La2Cu2Ga (Immm)

The starting structure is a calculated one from the Alexandria database (agm002209143).

Method
r2SCAN: meta-GGA DFT (our DFT code), gave the structure
HSE06: hybrid DFT (our DFT code), at the r2SCAN geometry
PBEsol: plane-wave DFT (our DFT code), relaxed for itself
MACE-MPA-0: machine-learned potential, relaxed for itself

Computing times, on virtual CPUs of a shared AMD EPYC server
Method | k-points | One run
r2SCAN (our DFT code) | 11×11×11 | 94 s on 1 CPU
r2SCAN (VASP) | 11×11×11 | not given
PBEsol (our DFT code) | 11×11×11 | 64 s on 1 CPU
r2SCAN+SOC (our DFT code) | 11×11×11 | 2.2 min on 2 CPUs
HSE06 (our DFT code) | 10×10×10 | 3.2 min on 12 CPUs
MACE-MPA-0 | n/a | under 1 s on 1 CPU
One run is the wall time to compute the 5-atom cell from scratch, at fixed geometry with those k-points, plus any analysis of its bands, orbitals and charges, which differs between methods.

HSE06 tends to make a metal's bands too wide and its moments too large, so a GGA is often nearer to measurement. The density of states is a broadened average over interpolated bands, and can be 20% or more from the value at the Fermi level itself.

Structure
data_La2Cu2Ga
_symmetry_space_group_name_H-M 'Immm'
_symmetry_Int_Tables_number 71
_cell_length_a 4.338
_cell_length_b 5.511
_cell_length_c 9.184
_cell_angle_alpha 90
_cell_angle_beta 90
_cell_angle_gamma 90
loop_
_atom_site_label
_atom_site_fract_x
_atom_site_fract_y
_atom_site_fract_z
Cu1 0 0.2592 0
Ga1 0.5 0 0
La1 0 0 0.3027

Stability
At 0 K, PBEsol finds no imaginary vibration at the zone centre.

Properties
Property | r2SCAN | HSE06 | PBEsol | MACE-MPA-0
Formation energy (eV/atom) | −0.348 | n/a | −0.319 | −0.348
Volume per atom (Å³) | 21.95 | n/a | 21.08 | 22.32
Bulk modulus (GPa) | n/a | n/a | 70 | 51
Density of states at E_F (states/eV per atom) | 0.88 | 0.76 | 0.96 | n/a
Shear modulus (GPa) | n/a | n/a | 20 | 16
Debye temperature from elasticity (K) | n/a | n/a | 201 | 181
Highest phonon at Γ (cm⁻¹) | n/a | n/a | 188 | 142

It has no band gap in r2SCAN. It has none in HSE06 either.